Relaxed structures: Ir2ZnAl

Films of Ir2ZnAl with (110) faces were cut to different thicknesses. Each has the bulk's composition, and bare surfaces. The in-plane lattice was held at the bulk's, and all atoms relaxed.

Ir2ZnAl (Fm-3m), relaxed in r2SCAN+SOC:
{"group": "Fm-3m", "cell": {"a": 5.991}, "sites": [["Al", "4b", 0, 0, 0.5], ["Ir", "8c", 0.25, 0.25, 0.25], ["Zn", "4a", 0, 0, 0]]}

The (110) surface of Ir2ZnAl (Fm-3m), 6.3 Å film, relaxed in r2SCAN:
12
Lattice="4.2364 0 0 0 5.9912 0 0 0 17.2266" pbc="T T F"
Zn 2.118 2.996 6.263
Al 2.118 0 6.536
Ir 0 1.53 6.591
Ir 0 4.461 6.591
Zn 0 0 8.613
Ir 2.118 1.526 8.613
Al 0 2.996 8.613
Ir 2.118 4.465 8.613
Ir 0 1.53 10.636
Ir 0 4.461 10.636
Al 2.118 0 10.691
Zn 2.118 2.996 10.963

The (110) surface of Ir2ZnAl (Fm-3m), 6.3 Å film, relaxed in PBEsol:
12
Lattice="4.2266 0 0 0 5.9773 0 0 0 17.2266" pbc="T T F"
Zn 2.113 2.989 6.264
Al 2.113 0 6.524
Ir 0 1.531 6.598
Ir 0 4.446 6.598
Zn 0 0 8.613
Ir 2.113 1.519 8.613
Al 0 2.989 8.613
Ir 2.113 4.458 8.613
Ir 0 1.531 10.628
Ir 0 4.446 10.628
Al 2.113 0 10.703
Zn 2.113 2.989 10.962

The (110) surface of Ir2ZnAl (Fm-3m), 6.3 Å film, relaxed in r2SCAN+SOC:
12
Lattice="4.2364 0 0 0 5.9912 0 0 0 17.2266" pbc="T T F"
Zn 2.118 2.996 6.265
Al 2.118 0 6.535
Ir 0 1.525 6.585
Ir 0 4.466 6.585
Zn 0 0 8.613
Ir 2.118 1.527 8.613
Al 0 2.996 8.613
Ir 2.118 4.464 8.613
Ir 0 1.525 10.641
Ir 0 4.466 10.641
Al 2.118 0 10.691
Zn 2.118 2.996 10.962

The (110) surface of Ir2ZnAl (Fm-3m), 8.5 Å film, relaxed in r2SCAN:
16
Lattice="4.2364 0 0 0 5.9912 0 0 0 19.3398" pbc="T T F"
Zn 2.118 2.996 6.287
Al 2.118 0 6.51
Ir 0 1.527 6.583
Ir 0 4.464 6.583
Zn 0 0 8.611
Ir 2.118 1.508 8.627
Al 0 2.996 8.637
Ir 2.118 4.483 8.627
Al 2.118 0 10.703
Ir 0 1.487 10.713
Zn 2.118 2.996 10.729
Ir 0 4.504 10.713
Ir 2.118 1.468 12.757
Al 0 2.996 12.83
Ir 2.118 4.523 12.757
Zn 0 0 13.052

The (110) surface of Ir2ZnAl (Fm-3m), 8.5 Å film, relaxed in PBEsol:
16
Lattice="4.2266 0 0 0 5.9773 0 0 0 19.3398" pbc="T T F"
Zn 2.113 2.989 6.28
Al 2.113 0 6.494
Ir 0 1.532 6.598
Ir 0 4.445 6.598
Zn 0 0 8.618
Ir 2.113 1.505 8.623
Ir 2.113 4.472 8.623
Al 0 2.989 8.653
Al 2.113 0 10.687
Ir 0 1.484 10.717
Zn 2.113 2.989 10.722
Ir 0 4.494 10.717
Ir 2.113 1.456 12.742
Ir 2.113 4.521 12.742
Al 0 2.989 12.846
Zn 0 0 13.059

The (110) surface of Ir2ZnAl (Fm-3m), 8.5 Å film, relaxed in r2SCAN+SOC:
16
Lattice="4.2364 0 0 0 5.9912 0 0 0 19.3398" pbc="T T F"
Zn 2.118 2.996 6.277
Al 2.118 0 6.504
Ir 0 1.53 6.581
Ir 0 4.461 6.581
Zn 0 0 8.613
Ir 2.118 1.51 8.621
Al 0 2.996 8.644
Ir 2.118 4.481 8.621
Al 2.118 0 10.695
Ir 0 1.485 10.719
Zn 2.118 2.996 10.727
Ir 0 4.506 10.719
Ir 2.118 1.466 12.759
Al 0 2.996 12.836
Ir 2.118 4.526 12.759
Zn 0 0 13.063

The (110) surface of Ir2ZnAl (Fm-3m), 10.6 Å film, relaxed in r2SCAN:
20
Lattice="4.2364 0 0 0 5.9912 0 0 0 21.4531" pbc="T T F"
Zn 2.118 2.996 6.291
Al 2.118 0 6.504
Ir 0 1.526 6.579
Ir 0 4.466 6.579
Zn 0 0 8.616
Ir 2.118 1.506 8.623
Al 0 2.996 8.622
Ir 2.118 4.485 8.623
Al 2.118 0 10.727
Ir 0 1.496 10.727
Zn 2.118 2.996 10.727
Ir 0 4.495 10.727
Zn 0 0 12.837
Ir 2.118 1.506 12.83
Al 0 2.996 12.831
Ir 2.118 4.485 12.83
Al 2.118 0 14.949
Ir 0 1.526 14.874
Ir 0 4.466 14.874
Zn 2.118 2.996 15.162

The (110) surface of Ir2ZnAl (Fm-3m), 10.6 Å film, relaxed in PBEsol:
20
Lattice="4.2266 0 0 0 5.9773 0 0 0 21.4531" pbc="T T F"
Zn 2.113 2.989 6.287
Al 2.113 0 6.49
Ir 0 1.529 6.597
Ir 0 4.449 6.597
Zn 0 0 8.621
Ir 2.113 1.501 8.625
Al 0 2.989 8.637
Ir 2.113 4.476 8.625
Al 2.113 0 10.727
Ir 0 1.49 10.727
Zn 2.113 2.989 10.727
Ir 0 4.487 10.727
Zn 0 0 12.832
Ir 2.113 1.501 12.828
Al 0 2.989 12.817
Ir 2.113 4.476 12.828
Ir 0 1.529 14.857
Ir 0 4.449 14.857
Al 2.113 0 14.963
Zn 2.113 2.989 15.166

The (110) surface of Ir2ZnAl (Fm-3m), 10.6 Å film, relaxed in r2SCAN+SOC:
20
Lattice="4.2364 0 0 0 5.9912 0 0 0 21.4531" pbc="T T F"
Zn 2.118 2.996 6.289
Al 2.118 0 6.508
Ir 0 1.527 6.573
Ir 0 4.464 6.573
Zn 0 0 8.614
Ir 2.118 1.507 8.622
Al 0 2.996 8.625
Ir 2.118 4.484 8.622
Al 2.118 0 10.727
Ir 0 1.494 10.727
Zn 2.118 2.996 10.727
Ir 0 4.498 10.727
Zn 0 0 12.839
Ir 2.118 1.507 12.831
Al 0 2.996 12.829
Ir 2.118 4.484 12.831
Al 2.118 0 14.945
Ir 0 1.527 14.88
Ir 0 4.464 14.88
Zn 2.118 2.996 15.165

The (110) surface of Ir2ZnAl (Fm-3m), 12.7 Å film, relaxed in r2SCAN:
24
Lattice="4.2364 0 0 0 5.9912 0 0 0 23.5664" pbc="T T F"
Zn 2.118 2.996 6.29
Al 2.118 0 6.506
Ir 0 1.524 6.574
Ir 0 4.467 6.574
Zn 0 0 8.618
Ir 2.118 1.509 8.62
Al 0 2.996 8.625
Ir 2.118 4.482 8.62
Al 2.118 0 10.707
Ir 0 1.497 10.729
Zn 2.118 2.996 10.728
Ir 0 4.494 10.729
Zn 0 0 12.839
Ir 2.118 1.498 12.838
Ir 2.118 4.493 12.838
Al 0 2.996 12.859
Al 2.118 0 14.941
Ir 0 1.487 14.947
Zn 2.118 2.996 14.948
Ir 0 4.504 14.947
Ir 2.118 1.471 16.993
Ir 2.118 4.52 16.993
Al 0 2.996 17.061
Zn 0 0 17.276

The (110) surface of Ir2ZnAl (Fm-3m), 12.7 Å film, relaxed in PBEsol:
24
Lattice="4.2266 0 0 0 5.9773 0 0 0 23.5664" pbc="T T F"
Zn 2.113 2.989 6.285
Al 2.113 0 6.491
Ir 0 1.527 6.594
Ir 0 4.45 6.594
Zn 0 0 8.629
Ir 2.113 1.504 8.621
Al 0 2.989 8.643
Ir 2.113 4.474 8.621
Al 2.113 0 10.704
Ir 0 1.493 10.736
Zn 2.113 2.989 10.723
Ir 0 4.485 10.736
Zn 0 0 12.843
Ir 2.113 1.496 12.831
Ir 2.113 4.481 12.831
Al 0 2.989 12.862
Al 2.113 0 14.923
Ir 0 1.485 14.946
Zn 2.113 2.989 14.937
Ir 0 4.492 14.946
Ir 2.113 1.462 16.972
Ir 2.113 4.515 16.972
Al 0 2.989 17.075
Zn 0 0 17.282

The (110) surface of Ir2ZnAl (Fm-3m), 12.7 Å film, relaxed in r2SCAN+SOC:
24
Lattice="4.2364 0 0 0 5.9912 0 0 0 23.5664" pbc="T T F"
Zn 2.118 2.996 6.283
Al 2.118 0 6.503
Ir 0 1.525 6.569
Ir 0 4.466 6.569
Zn 0 0 8.618
Ir 2.118 1.509 8.616
Al 0 2.996 8.628
Ir 2.118 4.482 8.616
Al 2.118 0 10.704
Ir 0 1.497 10.729
Zn 2.118 2.996 10.726
Ir 0 4.494 10.729
Zn 0 0 12.84
Ir 2.118 1.498 12.837
Ir 2.118 4.493 12.837
Al 0 2.996 12.862
Al 2.118 0 14.939
Zn 2.118 2.996 14.948
Ir 0 1.487 14.95
Ir 0 4.505 14.95
Ir 2.118 1.47 16.997
Ir 2.118 4.521 16.997
Al 0 2.996 17.063
Zn 0 0 17.284
